Relaxed structures: BeCdZn2S4

In BeCdZn2S4, every S atom was replaced by Se or Te. Each began in the structure of BeCdZn2S4, and the atoms and the lattice relaxed within its symmetry.

BeCdZn2S4 (R3m), relaxed in r2SCAN+D3(BJ)-ATM+SOC (our DFT code):
{"group": "R3m", "cell": {"a": 3.771, "c": 37.747}, "sites": [["Be", "3a", 0, 0, 0.7491], ["Cd", "3a", 0, 0, 0.2479], ["S", "3a", 0, 0, 0.1818], ["S", "3a", 0, 0, 0.432], ["S", "3a", 0, 0, 0.6942], ["S", "3a", 0, 0, 0.9454], ["Zn", "3a", 0, 0, 0.0063], ["Zn", "3a", 0, 0, 0.4934]]}

BeCdZn2S4 (R3m), relaxed in MS-PBEl (VASP):
{"group": "R3m", "cell": {"a": 3.812, "c": 38.111}, "sites": [["Be", "3a", 0, 0, 0.749], ["Cd", "3a", 0, 0, 0.2481], ["S", "3a", 0, 0, 0.1819], ["S", "3a", 0, 0, 0.432], ["S", "3a", 0, 0, 0.6942], ["S", "3a", 0, 0, 0.9453], ["Zn", "3a", 0, 0, 0.006], ["Zn", "3a", 0, 0, 0.4934]]}

BeCdZn2Se4 (R3m), relaxed in r2SCAN+D3(BJ)-ATM+SOC (our DFT code):
{"group": "R3m", "cell": {"a": 3.967, "c": 39.579}, "sites": [["Be", "3a", 0, 0, 0.2506], ["Cd", "3a", 0, 0, 0.7519], ["Se", "3a", 0, 0, 0.0553], ["Se", "3a", 0, 0, 0.3064], ["Se", "3a", 0, 0, 0.5676], ["Se", "3a", 0, 0, 0.8179], ["Zn", "3a", 0, 0, 0.5061], ["Zn", "3a", 0, 0, 0.9942]]}

BeCdZn2Se4 (R3m), relaxed in MS-PBEl (VASP):
{"group": "R3m", "cell": {"a": 4.01, "c": 39.961}, "sites": [["Be", "3a", 0, 0, 0.7492], ["Cd", "3a", 0, 0, 0.2483], ["Se", "3a", 0, 0, 0.1822], ["Se", "3a", 0, 0, 0.4323], ["Se", "3a", 0, 0, 0.6936], ["Se", "3a", 0, 0, 0.9446], ["Zn", "3a", 0, 0, 0.0059], ["Zn", "3a", 0, 0, 0.494]]}

BeCdZn2Te4 (R3m), relaxed in r2SCAN+D3(BJ)-ATM+SOC (our DFT code):
{"group": "R3m", "cell": {"a": 4.289, "c": 42.578}, "sites": [["Be", "3a", 0, 0, 0.2503], ["Cd", "3a", 0, 0, 0.7517], ["Te", "3a", 0, 0, 0.0565], ["Te", "3a", 0, 0, 0.3074], ["Te", "3a", 0, 0, 0.5669], ["Te", "3a", 0, 0, 0.8172], ["Zn", "3a", 0, 0, 0.505], ["Zn", "3a", 0, 0, 0.995]]}

BeCdZn2Se4 (R3m), held on the lattice of BeCdZn2S4, relaxed in r2SCAN (our DFT code):
{"group": "R3m", "cell": {"a": 3.788, "c": 37.862}, "sites": [["Be", "3a", 0, 0, 0.7504], ["Cd", "3a", 0, 0, 0.2471], ["Se", "3a", 0, 0, 0.1816], ["Se", "3a", 0, 0, 0.4317], ["Se", "3a", 0, 0, 0.6943], ["Se", "3a", 0, 0, 0.9454], ["Zn", "3a", 0, 0, 0.0063], ["Zn", "3a", 0, 0, 0.4933]]}

BeCdZn2Se4 (R3m), held on the lattice of BeCdZn2S4, relaxed in PBEsol (our DFT code):
{"group": "R3m", "cell": {"a": 3.762, "c": 37.576}, "sites": [["Be", "3a", 0, 0, 0.2493], ["Cd", "3a", 0, 0, 0.753], ["Se", "3a", 0, 0, 0.0546], ["Se", "3a", 0, 0, 0.3055], ["Se", "3a", 0, 0, 0.5686], ["Se", "3a", 0, 0, 0.8185], ["Zn", "3a", 0, 0, 0.5069], ["Zn", "3a", 0, 0, 0.9936]]}

BeCdZn2Se4 (R3m), held on the lattice of BeCdZn2S4, relaxed in r2SCAN+D3(BJ)-ATM+SOC (our DFT code):
{"group": "R3m", "cell": {"a": 3.771, "c": 37.747}, "sites": [["Be", "3a", 0, 0, 0.2496], ["Cd", "3a", 0, 0, 0.753], ["Se", "3a", 0, 0, 0.0545], ["Se", "3a", 0, 0, 0.3056], ["Se", "3a", 0, 0, 0.5684], ["Se", "3a", 0, 0, 0.8185], ["Zn", "3a", 0, 0, 0.5068], ["Zn", "3a", 0, 0, 0.9936]]}

BeCdZn2Se4 (R3m), held on the lattice of BeCdZn2S4, relaxed in MS-PBEl (VASP):
{"group": "R3m", "cell": {"a": 3.812, "c": 38.111}, "sites": [["Be", "3a", 0, 0, 0.7504], ["Cd", "3a", 0, 0, 0.2472], ["Se", "3a", 0, 0, 0.1817], ["Se", "3a", 0, 0, 0.4318], ["Se", "3a", 0, 0, 0.6943], ["Se", "3a", 0, 0, 0.9453], ["Zn", "3a", 0, 0, 0.0061], ["Zn", "3a", 0, 0, 0.4932]]}
